Relaxed structures from a DFT study of Ir on C's site in C (Fd-3m)

They can include metastable forms and reference structures, such as a clean host or a free molecule. Learned potentials proposed many of the starting structures, and made any amorphous part.

A periodic cell (C127Ir, charge +1), relaxed in HSE06:
128
Lattice="7.1195 -7.1195 0 7.1195 0 7.1195 0 -7.1195 7.1195" pbc="T T T"
C 4.869 -3.978 1.338
C 3.141 -2.249 1.339
C 6.511 -5.618 1.501
C 1.494 -0.601 1.491
C 3.993 -4.891 2.228
C 2.227 -3.124 2.229
C 7.581 -8.498 2.269
C 5.741 -6.663 2.269
C 6.679 -7.563 3.129
C 4.869 -5.782 3.142
C 8.455 -5.788 3.128
C 3.114 -4.005 3.114
C 6.67 -3.979 3.141
C 1.336 -2.25 3.14
C 4.896 -2.223 3.114
C 3.14 -0.448 3.139
C 7.566 -10.234 4.005
C 5.784 -8.455 4.008
C 9.346 -8.458 4.014
C 4.003 -6.674 4.005
C 7.564 -6.675 4.013
C 2.227 -4.891 3.995
C 5.78 -4.892 4.016
C 4.004 -3.114 4.005
C 6.677 -9.343 4.896
C 4.897 -7.564 4.896
C 8.456 -7.565 4.9
C 3.141 -5.781 4.87
C 6.675 -5.784 4.9
C 10.234 -5.785 4.896
C 1.337 -3.979 4.869
C 4.896 -4.006 4.896
C 8.455 -4.007 4.897
C 6.67 -2.251 4.869
C 3.115 -2.224 4.895
C 4.869 -0.447 4.868
C 7.581 -11.97 5.74
C 2.267 -6.661 5.744
C 5.784 -10.23 5.784
C 9.346 -10.225 5.781
C 4.008 -8.455 5.784
C 7.563 -8.453 5.786
C 11.113 -8.457 5.781
C 5.786 -6.675 5.786
C 9.342 -6.674 5.787
C 4.014 -4.891 5.781
C 7.564 -4.896 5.787
C 5.78 -3.125 5.782
C 1.494 -5.628 6.519
C 6.511 -0.611 6.509
C 6.679 -11.11 6.675
C 4.898 -9.342 6.675
C 8.456 -9.339 6.674
C 3.13 -7.562 6.676
C 6.676 -7.563 6.675
C 10.231 -7.565 6.674
C 4.9 -5.784 6.674
C 8.455 -5.785 6.675
C 12.002 -5.787 6.677
C 3.141 -3.98 6.671
C 6.675 -4.009 6.674
C 10.234 -4.006 6.675
C 4.869 -2.251 6.672
C 8.455 -2.238 6.678
Ir 7.549 -13.794 7.565
C 5.741 -11.97 7.574
C 9.386 -11.973 7.553
C 4.003 -10.233 7.564
C 7.564 -10.226 7.564
C 11.123 -10.235 7.564
C 2.266 -8.495 7.576
C 5.786 -8.452 7.564
C 9.342 -8.453 7.565
C 12.861 -8.498 7.554
C 4.012 -6.674 7.564
C 7.564 -6.674 7.565
C 11.116 -6.675 7.565
C 5.786 -4.896 7.565
C 9.342 -4.896 7.564
C 7.564 -3.123 7.565
C 8.455 -11.11 8.451
C 6.675 -9.339 8.455
C 10.234 -9.343 8.454
C 4.901 -7.565 8.455
C 8.455 -7.564 8.454
C 12.001 -7.562 8.453
C 3.13 -5.786 8.453
C 6.676 -5.785 8.454
C 10.231 -5.784 8.455
C 4.897 -4.006 8.454
C 8.456 -4.009 8.455
C 6.679 -2.239 8.454
C 11.127 -12.013 9.345
C 5.78 -10.223 9.347
C 9.344 -10.231 9.345
C 12.903 -10.238 9.345
C 4.014 -8.457 9.347
C 7.564 -8.453 9.343
C 11.12 -8.455 9.345
C 5.786 -6.674 9.343
C 9.342 -6.675 9.343
C 7.564 -4.896 9.343
C 9.386 -13.807 9.386
C 7.557 -11.973 9.386
C 10.235 -11.125 10.234
C 8.455 -9.342 10.233
C 12.016 -9.344 10.234
C 6.675 -7.565 10.229
C 10.234 -7.563 10.233
C 4.897 -5.785 10.233
C 8.456 -5.784 10.229
C 6.677 -4.006 10.233
C 11.123 -13.794 11.124
C 9.344 -12.014 11.128
C 12.903 -12.013 11.121
C 7.565 -10.234 11.124
C 11.123 -10.234 11.124
C 5.78 -8.457 11.113
C 9.344 -8.455 11.121
C 7.564 -6.674 11.116
C 12.016 -11.124 12.015
C 10.235 -9.344 12.015
C 8.455 -7.561 12.001
C 6.679 -5.785 12
C 12.86 -13.805 12.859
C 11.12 -12.013 12.904
C 9.344 -10.238 12.904
C 7.557 -8.495 12.863

A periodic cell (C127Ir, net moment 1 μB), relaxed in HSE06:
128
Lattice="7.1195 -7.1195 0 7.1195 0 7.1195 0 -7.1195 7.1195" pbc="T T T"
C 4.876 -3.985 1.333
C 3.142 -2.256 1.339
C 6.535 -5.65 1.472
C 1.492 -0.658 1.552
C 3.999 -4.893 2.226
C 2.226 -3.128 2.232
C 7.577 -8.514 2.286
C 5.752 -6.662 2.26
C 6.676 -7.569 3.13
C 4.876 -5.787 3.135
C 8.453 -5.79 3.13
C 3.117 -4.007 3.112
C 6.674 -3.983 3.137
C 4.898 -2.224 3.114
C 3.143 -0.448 3.147
C 1.33 -2.262 3.153
C 7.566 -10.234 4.005
C 5.78 -8.454 4.011
C 9.345 -8.461 4.019
C 4.006 -6.671 4
C 7.561 -6.677 4.013
C 2.226 -4.887 3.991
C 5.781 -4.893 4.013
C 4.005 -3.115 4.005
C 6.674 -9.343 4.896
C 4.892 -7.564 4.898
C 8.455 -7.565 4.901
C 3.143 -5.781 4.863
C 6.673 -5.785 4.899
C 10.234 -5.785 4.898
C 1.33 -3.967 4.857
C 4.898 -4.005 4.895
C 8.454 -4.007 4.897
C 3.117 -2.222 4.898
C 6.673 -2.246 4.872
C 4.876 -0.442 4.875
C 7.577 -11.954 5.723
C 2.261 -6.648 5.729
C 5.78 -10.229 5.785
C 9.345 -10.221 5.777
C 3.998 -8.452 5.787
C 7.561 -8.453 5.787
C 11.118 -8.455 5.783
C 5.781 -6.675 5.787
C 9.342 -6.675 5.787
C 4.013 -4.889 5.779
C 7.562 -4.896 5.787
C 5.781 -3.122 5.783
C 1.491 -5.572 6.458
C 6.535 -0.579 6.538
C 6.676 -11.11 6.67
C 4.892 -9.342 6.675
C 8.455 -9.338 6.673
C 3.114 -7.558 6.68
C 6.673 -7.564 6.675
C 10.233 -7.564 6.675
C 4.895 -5.784 6.674
C 8.454 -5.785 6.676
C 12.009 -5.787 6.677
C 3.143 -3.974 6.671
C 6.673 -4.009 6.676
C 10.234 -4.007 6.676
C 4.876 -2.244 6.677
C 8.452 -2.238 6.68
C 9.379 -11.961 7.538
Ir 7.66 -13.794 7.564
C 5.753 -11.98 7.576
C 4.006 -10.238 7.568
C 7.561 -10.226 7.562
C 11.125 -10.23 7.561
C 2.26 -8.507 7.59
C 5.781 -8.452 7.564
C 9.342 -8.452 7.564
C 12.872 -8.488 7.553
C 4.002 -6.674 7.564
C 7.561 -6.674 7.564
C 11.12 -6.674 7.564
C 5.781 -4.896 7.565
C 9.342 -4.897 7.565
C 7.561 -3.122 7.567
C 8.452 -11.111 8.449
C 3.114 -5.79 8.449
C 6.673 -9.34 8.453
C 10.234 -9.342 8.453
C 4.895 -7.565 8.455
C 8.454 -7.563 8.453
C 12.009 -7.562 8.452
C 6.673 -5.785 8.454
C 10.233 -5.785 8.454
C 4.892 -4.007 8.454
C 8.455 -4.01 8.456
C 6.676 -2.238 8.459
C 11.117 -12.016 9.342
C 5.781 -10.227 9.346
C 9.341 -10.23 9.343
C 12.899 -10.24 9.344
C 4.013 -8.459 9.35
C 7.562 -8.452 9.342
C 11.121 -8.453 9.343
C 5.781 -6.674 9.342
C 9.342 -6.674 9.342
C 7.561 -4.896 9.342
C 9.38 -13.82 9.399
C 7.552 -11.979 9.38
C 10.23 -11.125 10.233
C 8.454 -9.342 10.232
C 12.013 -9.344 10.235
C 6.673 -7.563 10.23
C 10.234 -7.563 10.231
C 4.892 -5.785 10.231
C 8.455 -5.783 10.228
C 6.674 -4.006 10.233
C 11.125 -13.797 11.129
C 9.341 -12.015 11.129
C 12.899 -12.014 11.118
C 7.562 -10.234 11.124
C 11.119 -10.234 11.124
C 5.781 -8.456 11.116
C 9.341 -8.453 11.12
C 7.561 -6.671 11.116
C 12.013 -11.124 12.014
C 10.23 -9.343 12.015
C 8.453 -7.558 11.999
C 6.676 -5.78 11.999
C 12.871 -13.806 12.869
C 11.121 -12.015 12.905
C 9.341 -10.238 12.906
C 7.552 -8.489 12.868

A periodic cell (C127Ir, charge -1), relaxed in HSE06:
128
Lattice="7.1195 -7.1195 0 7.1195 0 7.1195 0 -7.1195 7.1195" pbc="T T T"
C 4.885 -3.993 1.322
C 3.156 -2.268 1.325
C 6.559 -5.663 1.405
C 1.609 -0.759 1.651
C 5.76 -6.657 2.237
C 4.003 -4.896 2.22
C 2.228 -3.135 2.228
C 7.58 -8.53 2.295
C 6.679 -7.572 3.118
C 4.883 -5.791 3.123
C 8.459 -5.788 3.119
C 3.118 -4.013 3.107
C 6.68 -3.989 3.124
C 4.902 -2.226 3.108
C 1.326 -2.28 3.164
C 3.157 -0.44 3.154
C 7.569 -10.254 4.017
C 5.784 -8.454 4.003
C 9.348 -8.464 4.019
C 4.007 -6.672 3.996
C 7.564 -6.678 4.003
C 2.226 -4.893 3.992
C 5.783 -4.894 4.003
C 4.006 -3.117 3.999
C 6.676 -9.347 4.892
C 4.895 -7.566 4.89
C 8.457 -7.567 4.896
C 3.135 -5.787 4.866
C 6.676 -5.786 4.89
C 10.237 -5.786 4.891
C 1.327 -3.986 4.869
C 4.899 -4.007 4.89
C 8.457 -4.006 4.89
C 3.117 -2.225 4.896
C 6.679 -2.242 4.869
C 4.883 -0.438 4.874
C 7.572 -11.97 5.732
C 2.243 -6.646 5.735
C 5.782 -10.229 5.779
C 9.345 -10.229 5.777
C 4.002 -8.451 5.779
C 7.563 -8.454 5.781
C 11.122 -8.456 5.779
C 5.783 -6.675 5.78
C 9.343 -6.676 5.781
C 4.009 -4.892 5.775
C 7.564 -4.897 5.78
C 5.783 -3.12 5.777
C 1.412 -5.629 6.508
C 6.555 -0.52 6.538
C 6.674 -11.114 6.663
C 4.895 -9.345 6.669
C 8.456 -9.342 6.668
C 3.115 -7.564 6.671
C 6.674 -7.565 6.669
C 10.235 -7.564 6.669
C 4.895 -5.785 6.669
C 8.456 -5.786 6.669
C 12.011 -5.784 6.666
C 3.134 -3.985 6.67
C 6.676 -4.006 6.669
C 10.237 -4.008 6.669
C 4.882 -2.24 6.673
C 8.457 -2.233 6.671
C 9.361 -11.976 7.529
C 12.879 -8.472 7.537
C 5.757 -11.984 7.566
C 4.018 -10.25 7.562
C 7.561 -10.229 7.555
C 11.125 -10.233 7.554
C 2.281 -8.523 7.576
C 5.783 -8.454 7.559
C 9.344 -8.453 7.558
C 4.002 -6.676 7.559
C 7.563 -6.675 7.558
C 11.122 -6.673 7.556
C 5.783 -4.896 7.558
C 9.343 -4.897 7.559
C 7.564 -3.119 7.561
Ir 7.74 -13.92 7.68
C 8.452 -11.113 8.441
C 6.675 -9.342 8.447
C 10.236 -9.343 8.447
C 4.897 -7.566 8.45
C 8.456 -7.565 8.447
C 12.012 -7.56 8.442
C 3.116 -5.788 8.448
C 6.674 -5.786 8.448
C 10.236 -5.786 8.447
C 4.895 -4.006 8.449
C 8.457 -4.012 8.45
C 6.678 -2.232 8.454
C 11.122 -12.015 9.334
C 5.784 -10.231 9.339
C 9.342 -10.232 9.335
C 12.903 -10.238 9.336
C 4.018 -8.461 9.345
C 7.563 -8.454 9.336
C 11.125 -8.452 9.334
C 5.783 -6.675 9.336
C 9.344 -6.675 9.336
C 7.563 -4.897 9.336
C 9.402 -13.812 9.409
C 7.549 -11.985 9.357
C 10.232 -11.125 10.226
C 8.456 -9.343 10.226
C 12.016 -9.344 10.227
C 6.675 -7.564 10.224
C 10.237 -7.564 10.225
C 4.895 -5.785 10.227
C 8.456 -5.785 10.224
C 6.676 -4.008 10.229
C 11.138 -13.798 11.134
C 9.341 -12.015 11.122
C 12.902 -12.015 11.111
C 7.562 -10.235 11.117
C 11.121 -10.233 11.116
C 5.783 -8.456 11.113
C 9.342 -8.452 11.114
C 7.561 -6.672 11.11
C 12.014 -11.124 12.006
C 10.232 -9.343 12.008
C 8.452 -7.558 11.994
C 6.673 -5.781 11.995
C 12.874 -13.803 12.863
C 11.121 -12.015 12.898
C 9.341 -10.238 12.898
C 7.548 -8.474 12.864

A periodic cell (C127Ir, charge -3, net moment 2 μB), relaxed in HSE06:
128
Lattice="7.1195 -7.1195 0 7.1195 0 7.1195 0 -7.1195 7.1195" pbc="T T T"
C 4.873 -3.985 1.325
C 3.141 -2.255 1.327
C 6.515 -5.643 1.484
C 1.51 -0.676 1.568
C 5.756 -6.651 2.25
C 3.998 -4.894 2.224
C 2.223 -3.124 2.228
C 7.582 -8.499 2.268
C 6.677 -7.566 3.113
C 4.872 -5.794 3.134
C 8.454 -5.787 3.119
C 3.112 -4.009 3.108
C 6.68 -3.983 3.135
C 1.324 -2.263 3.15
C 4.896 -2.224 3.11
C 3.142 -0.44 3.144
C 7.575 -10.233 4.001
C 5.785 -8.452 4.006
C 9.343 -8.46 4.012
C 4.007 -6.669 3.995
C 7.562 -6.676 4.003
C 2.224 -4.889 3.992
C 5.779 -4.893 4.008
C 4.001 -3.115 4.003
C 6.676 -9.345 4.893
C 4.893 -7.566 4.892
C 8.453 -7.564 4.896
C 3.144 -5.791 4.86
C 6.673 -5.786 4.894
C 10.237 -5.786 4.894
C 1.324 -3.966 4.853
C 4.897 -4.007 4.895
C 8.456 -4.005 4.893
C 3.112 -2.221 4.897
C 6.68 -2.248 4.871
C 4.872 -0.437 4.871
C 7.583 -11.97 5.736
C 2.253 -6.647 5.736
C 5.786 -10.232 5.786
C 9.342 -10.225 5.777
C 4.003 -8.45 5.787
C 7.562 -8.454 5.784
C 11.117 -8.456 5.781
C 5.78 -6.674 5.783
C 9.341 -6.676 5.783
C 4.008 -4.891 5.778
C 7.562 -4.895 5.783
C 5.779 -3.12 5.78
C 1.526 -5.542 6.425
C 6.516 -0.591 6.525
C 6.678 -11.126 6.671
C 4.893 -9.345 6.671
C 8.453 -9.342 6.673
C 3.106 -7.563 6.674
C 6.672 -7.565 6.672
C 10.234 -7.564 6.673
C 4.891 -5.785 6.673
C 8.454 -5.784 6.672
C 12.016 -5.789 6.676
C 3.143 -3.973 6.678
C 6.674 -4.006 6.673
C 10.237 -4.007 6.673
C 4.873 -2.246 6.68
C 8.454 -2.23 6.674
C 9.373 -11.969 7.534
C 12.877 -8.48 7.538
Ir 7.696 -13.784 7.553
C 5.758 -11.991 7.588
C 4.006 -10.241 7.568
C 7.562 -10.235 7.561
C 11.126 -10.227 7.557
C 2.25 -8.498 7.591
C 5.78 -8.454 7.563
C 9.341 -8.454 7.562
C 3.994 -6.675 7.562
C 7.561 -6.675 7.562
C 11.123 -6.675 7.562
C 5.78 -4.896 7.562
C 9.341 -4.896 7.563
C 7.562 -3.115 7.563
C 12.016 -7.562 8.45
C 8.455 -11.121 8.451
C 6.674 -9.345 8.451
C 10.237 -9.343 8.451
C 4.891 -7.565 8.452
C 8.454 -7.566 8.453
C 3.106 -5.786 8.451
C 6.672 -5.785 8.452
C 10.234 -5.786 8.452
C 4.893 -4.005 8.453
C 8.453 -4.008 8.451
C 6.677 -2.225 8.453
C 11.122 -12.019 9.338
C 5.779 -10.23 9.344
C 9.339 -10.232 9.338
C 12.905 -10.237 9.339
C 4.007 -8.459 9.347
C 7.562 -8.455 9.342
C 11.125 -8.45 9.338
C 5.78 -6.676 9.341
C 9.341 -6.675 9.341
C 7.562 -4.896 9.341
C 9.369 -13.823 9.387
C 7.539 -11.988 9.372
C 10.233 -11.125 10.232
C 8.457 -9.345 10.232
C 12.016 -9.344 10.232
C 6.673 -7.564 10.231
C 10.237 -7.564 10.23
C 4.893 -5.784 10.232
C 8.453 -5.786 10.229
C 6.676 -4.005 10.232
C 11.125 -13.801 11.128
C 9.339 -12.019 11.125
C 12.905 -12.018 11.119
C 7.564 -10.235 11.122
C 11.122 -10.235 11.122
C 5.779 -8.457 11.117
C 9.338 -8.451 11.119
C 7.562 -6.674 11.122
C 12.016 -11.126 12.013
C 10.233 -9.344 12.013
C 8.455 -7.563 12.007
C 6.677 -5.784 12.012
C 12.877 -13.819 12.876
C 11.125 -12.02 12.907
C 9.339 -10.237 12.906
C 7.539 -8.482 12.873

A periodic cell (C127Ir, charge -2, net moment 1 μB), relaxed in HSE06:
128
Lattice="7.1195 -7.1195 0 7.1195 0 7.1195 0 -7.1195 7.1195" pbc="T T T"
C 4.875 -3.99 1.328
C 3.137 -2.252 1.331
C 6.523 -5.702 1.466
C 1.472 -0.624 1.524
C 3.997 -4.896 2.225
C 2.223 -3.123 2.227
C 7.581 -8.493 2.264
C 5.745 -6.666 2.259
C 6.675 -7.57 3.12
C 4.875 -5.796 3.133
C 8.453 -5.794 3.121
C 3.112 -4.009 3.108
C 6.675 -3.992 3.132
C 1.324 -2.25 3.138
C 4.896 -2.227 3.113
C 3.14 -0.442 3.142
C 7.572 -10.224 3.992
C 5.784 -8.456 4.008
C 9.344 -8.458 4.011
C 4.013 -6.673 3.99
C 7.561 -6.679 4.007
C 2.225 -4.89 3.989
C 5.778 -4.897 4.009
C 4.001 -3.116 4.004
C 1.324 -3.96 4.848
C 6.675 -9.346 4.893
C 4.895 -7.567 4.893
C 8.452 -7.566 4.897
C 3.152 -5.794 4.853
C 6.673 -5.787 4.896
C 10.232 -5.787 4.895
C 4.897 -4.007 4.895
C 8.453 -4.006 4.895
C 3.112 -2.221 4.897
C 6.675 -2.244 4.878
C 4.871 -0.44 4.873
C 7.584 -11.962 5.725
C 2.279 -6.658 5.725
C 5.785 -10.235 5.786
C 9.344 -10.222 5.777
C 4.004 -8.454 5.789
C 7.561 -8.456 5.785
C 11.116 -8.456 5.781
C 5.781 -6.676 5.785
C 9.34 -6.676 5.785
C 4.013 -4.892 5.779
C 7.56 -4.897 5.785
C 5.778 -3.121 5.784
C 1.605 -5.498 6.377
C 6.515 -0.571 6.571
C 6.678 -11.128 6.67
C 4.895 -9.347 6.672
C 8.452 -9.343 6.674
C 3.116 -7.567 6.674
C 6.672 -7.567 6.674
C 10.23 -7.566 6.674
C 4.895 -5.786 6.674
C 8.453 -5.786 6.674
C 12.005 -5.79 6.676
C 3.151 -3.966 6.681
C 6.673 -4.007 6.675
C 10.232 -4.006 6.674
C 4.875 -2.243 6.682
C 8.45 -2.229 6.682
Ir 7.708 -13.699 7.471
C 9.398 -11.961 7.543
C 12.866 -8.484 7.549
C 5.751 -12.001 7.584
C 4.005 -10.24 7.568
C 7.562 -10.239 7.562
C 11.132 -10.222 7.56
C 2.251 -8.494 7.595
C 5.782 -8.457 7.564
C 9.339 -8.456 7.564
C 4.001 -6.676 7.564
C 7.56 -6.677 7.564
C 11.117 -6.678 7.565
C 5.781 -4.896 7.564
C 9.34 -4.897 7.564
C 7.56 -3.117 7.566
C 8.455 -11.128 8.45
C 6.674 -9.348 8.453
C 10.232 -9.346 8.454
C 4.894 -7.566 8.453
C 8.453 -7.567 8.454
C 12.004 -7.568 8.455
C 3.117 -5.785 8.455
C 6.672 -5.786 8.454
C 10.231 -5.787 8.454
C 4.895 -4.003 8.454
C 8.452 -4.008 8.454
C 6.676 -2.227 8.456
C 11.125 -12.019 9.341
C 5.778 -10.233 9.344
C 9.336 -10.237 9.343
C 12.904 -10.237 9.342
C 4.008 -8.46 9.348
C 7.561 -8.457 9.344
C 11.115 -8.456 9.343
C 5.781 -6.676 9.344
C 9.339 -6.676 9.343
C 7.561 -4.897 9.342
C 9.373 -13.824 9.385
C 7.539 -12.003 9.372
C 10.231 -11.128 10.233
C 8.454 -9.347 10.233
C 12.013 -9.346 10.234
C 6.673 -7.566 10.234
C 10.233 -7.566 10.233
C 4.895 -5.784 10.234
C 8.452 -5.786 10.229
C 6.675 -4.003 10.232
C 11.124 -13.799 11.127
C 9.338 -12.019 11.125
C 12.904 -12.017 11.12
C 7.557 -10.237 11.124
C 11.119 -10.237 11.125
C 5.777 -8.457 11.119
C 9.336 -8.456 11.123
C 7.561 -6.675 11.124
C 12.014 -11.127 12.014
C 10.231 -9.346 12.015
C 8.454 -7.564 12.011
C 6.676 -5.782 12.011
C 12.868 -13.816 12.88
C 11.118 -12.018 12.906
C 9.337 -10.235 12.907
C 7.537 -8.481 12.884

A periodic cell (C127Ir, charge -1, net moment 2 μB), relaxed in HSE06:
128
Lattice="7.1195 -7.1195 0 7.1195 0 7.1195 0 -7.1195 7.1195" pbc="T T T"
C 4.873 -3.985 1.326
C 3.149 -2.259 1.329
C 6.501 -5.656 1.468
C 1.534 -0.65 1.538
C 3.998 -4.896 2.223
C 2.23 -3.128 2.226
C 7.591 -8.502 2.267
C 5.743 -6.663 2.256
C 6.681 -7.569 3.116
C 4.873 -5.794 3.135
C 8.457 -5.795 3.116
C 3.117 -4.011 3.108
C 6.677 -3.989 3.13
C 1.333 -2.259 3.142
C 4.902 -2.228 3.11
C 3.15 -0.446 3.143
C 7.574 -10.238 4.001
C 5.788 -8.457 4.003
C 9.35 -8.462 4.011
C 4.009 -6.675 3.997
C 7.565 -6.68 4.003
C 2.23 -4.894 3.99
C 5.782 -4.898 4.007
C 4.007 -3.118 4.001
C 6.679 -9.348 4.891
C 4.9 -7.568 4.89
C 8.457 -7.569 4.894
C 3.15 -5.791 4.859
C 6.678 -5.788 4.893
C 10.235 -5.788 4.891
C 1.333 -3.977 4.859
C 4.902 -4.009 4.892
C 8.456 -4.008 4.891
C 3.117 -2.226 4.894
C 6.677 -2.247 4.872
C 4.873 -0.443 4.867
C 7.591 -11.974 5.735
C 2.275 -6.653 5.734
C 5.788 -10.237 5.782
C 9.349 -10.228 5.776
C 4.01 -8.456 5.782
C 7.566 -8.457 5.782
C 11.118 -8.46 5.778
C 5.787 -6.678 5.781
C 9.343 -6.678 5.781
C 4.018 -4.894 5.776
C 7.565 -4.898 5.782
C 5.782 -3.124 5.78
C 1.534 -5.587 6.464
C 6.501 -0.58 6.534
C 6.682 -11.124 6.67
C 4.9 -9.349 6.67
C 8.457 -9.345 6.67
C 3.128 -7.567 6.672
C 6.678 -7.568 6.671
C 10.233 -7.568 6.671
C 4.902 -5.787 6.67
C 8.456 -5.788 6.671
C 12.003 -5.788 6.671
C 3.149 -3.977 6.673
C 6.678 -4.009 6.671
C 10.235 -4.007 6.671
C 4.873 -2.251 6.676
C 8.456 -2.232 6.678
C 9.394 -11.973 7.536
C 12.863 -8.49 7.545
Ir 7.636 -13.797 7.561
C 5.744 -11.986 7.576
C 4.009 -10.242 7.564
C 7.565 -10.236 7.559
C 11.128 -10.233 7.558
C 2.274 -8.502 7.586
C 5.787 -8.458 7.561
C 9.343 -8.457 7.561
C 4.011 -6.678 7.561
C 7.565 -6.678 7.561
C 11.118 -6.678 7.561
C 5.788 -4.898 7.561
C 9.343 -4.898 7.561
C 7.565 -3.119 7.562
C 8.456 -11.124 8.444
C 6.678 -9.347 8.45
C 3.128 -5.789 8.45
C 10.235 -9.348 8.45
C 4.902 -7.568 8.451
C 8.456 -7.568 8.45
C 12.003 -7.568 8.451
C 6.678 -5.788 8.451
C 10.233 -5.788 8.451
C 4.9 -4.007 8.451
C 8.457 -4.011 8.451
C 6.681 -2.232 8.452
C 11.13 -12.019 9.339
C 5.782 -10.232 9.341
C 9.342 -10.239 9.339
C 12.908 -10.238 9.34
C 4.018 -8.462 9.345
C 7.565 -8.457 9.34
C 11.119 -8.458 9.34
C 5.787 -6.678 9.34
C 9.343 -6.678 9.34
C 7.566 -4.899 9.34
C 9.395 -13.822 9.388
C 7.545 -11.992 9.368
C 10.236 -11.129 10.229
C 8.456 -9.348 10.23
C 12.017 -9.347 10.23
C 6.678 -7.567 10.229
C 10.235 -7.567 10.231
C 4.9 -5.787 10.231
C 8.457 -5.787 10.227
C 6.679 -4.007 10.23
C 11.129 -13.8 11.125
C 9.342 -12.019 11.121
C 12.907 -12.018 11.118
C 7.562 -10.238 11.12
C 11.124 -10.238 11.12
C 5.782 -8.458 11.114
C 9.342 -8.456 11.12
C 7.565 -6.676 11.118
C 12.017 -11.128 12.011
C 10.236 -9.346 12.012
C 8.457 -7.561 12.005
C 6.681 -5.787 12.005
C 12.862 -13.812 12.866
C 11.119 -12.017 12.901
C 9.341 -10.237 12.902
C 7.545 -8.483 12.873

A periodic cell (C127Ir, charge +1), relaxed in DD-RSH-CAM:
128
Lattice="7.1195 -7.1195 0 7.1195 0 7.1195 0 -7.1195 7.1195" pbc="T T T"
C 4.869 -3.978 1.338
C 3.14 -2.249 1.339
C 6.512 -5.618 1.5
C 1.493 -0.601 1.49
C 3.993 -4.891 2.228
C 2.226 -3.124 2.229
C 7.581 -8.498 2.269
C 5.741 -6.662 2.269
C 6.679 -7.563 3.129
C 4.869 -5.782 3.142
C 8.454 -5.788 3.128
C 3.114 -4.005 3.114
C 6.67 -3.979 3.141
C 1.336 -2.25 3.14
C 4.896 -2.223 3.114
C 3.14 -0.448 3.139
C 7.566 -10.234 4.005
C 5.784 -8.455 4.008
C 9.346 -8.458 4.014
C 4.003 -6.674 4.005
C 7.564 -6.675 4.013
C 2.227 -4.891 3.995
C 5.78 -4.892 4.016
C 4.004 -3.114 4.005
C 6.677 -9.343 4.896
C 4.898 -7.563 4.897
C 8.456 -7.565 4.9
C 3.14 -5.781 4.87
C 6.675 -5.784 4.9
C 10.234 -5.785 4.896
C 1.336 -3.979 4.869
C 4.896 -4.006 4.896
C 8.455 -4.007 4.897
C 6.67 -2.25 4.869
C 3.115 -2.224 4.895
C 4.869 -0.447 4.868
C 7.581 -11.97 5.741
C 2.266 -6.661 5.744
C 5.784 -10.231 5.784
C 9.346 -10.225 5.781
C 4.008 -8.455 5.784
C 7.563 -8.453 5.786
C 11.113 -8.457 5.781
C 5.786 -6.675 5.787
C 9.342 -6.674 5.787
C 4.014 -4.892 5.782
C 7.564 -4.896 5.787
C 5.78 -3.125 5.782
C 1.494 -5.628 6.519
C 6.512 -0.61 6.509
C 6.679 -11.11 6.675
C 4.898 -9.342 6.675
C 8.456 -9.339 6.674
C 3.13 -7.562 6.676
C 6.677 -7.563 6.675
C 10.231 -7.565 6.674
C 4.901 -5.784 6.674
C 8.455 -5.785 6.675
C 12.002 -5.787 6.677
C 3.141 -3.98 6.671
C 6.675 -4.009 6.674
C 10.234 -4.006 6.675
C 4.869 -2.251 6.672
C 8.454 -2.238 6.678
Ir 7.548 -13.794 7.565
C 5.742 -11.97 7.575
C 9.385 -11.974 7.552
C 4.003 -10.233 7.565
C 7.564 -10.226 7.564
C 11.123 -10.235 7.564
C 2.265 -8.494 7.577
C 5.786 -8.452 7.564
C 9.342 -8.453 7.565
C 12.861 -8.497 7.554
C 4.012 -6.674 7.564
C 7.564 -6.674 7.565
C 11.116 -6.675 7.565
C 5.786 -4.896 7.565
C 9.342 -4.896 7.564
C 7.564 -3.123 7.565
C 8.454 -11.111 8.451
C 6.675 -9.339 8.455
C 10.234 -9.343 8.454
C 4.901 -7.564 8.455
C 8.455 -7.564 8.454
C 12.001 -7.562 8.453
C 3.13 -5.787 8.453
C 6.676 -5.785 8.454
C 10.231 -5.784 8.455
C 4.898 -4.006 8.454
C 8.456 -4.009 8.455
C 6.679 -2.238 8.454
C 11.127 -12.014 9.345
C 5.78 -10.223 9.347
C 9.344 -10.231 9.345
C 12.903 -10.237 9.345
C 4.014 -8.457 9.347
C 7.564 -8.453 9.343
C 11.12 -8.455 9.345
C 5.786 -6.674 9.342
C 9.342 -6.675 9.343
C 7.564 -4.896 9.342
C 9.385 -13.807 9.385
C 7.557 -11.973 9.385
C 10.235 -11.125 10.234
C 8.455 -9.342 10.233
C 12.016 -9.344 10.234
C 6.675 -7.564 10.229
C 10.234 -7.563 10.233
C 4.898 -5.785 10.233
C 8.456 -5.784 10.229
C 6.677 -4.006 10.233
C 11.123 -13.794 11.124
C 9.344 -12.014 11.128
C 12.903 -12.013 11.121
C 7.565 -10.234 11.124
C 11.123 -10.234 11.124
C 5.78 -8.456 11.113
C 9.344 -8.454 11.121
C 7.564 -6.674 11.116
C 12.016 -11.125 12.015
C 10.235 -9.343 12.015
C 8.454 -7.56 12.001
C 6.679 -5.785 12
C 12.861 -13.806 12.86
C 11.12 -12.014 12.904
C 9.344 -10.238 12.904
C 7.557 -8.495 12.863
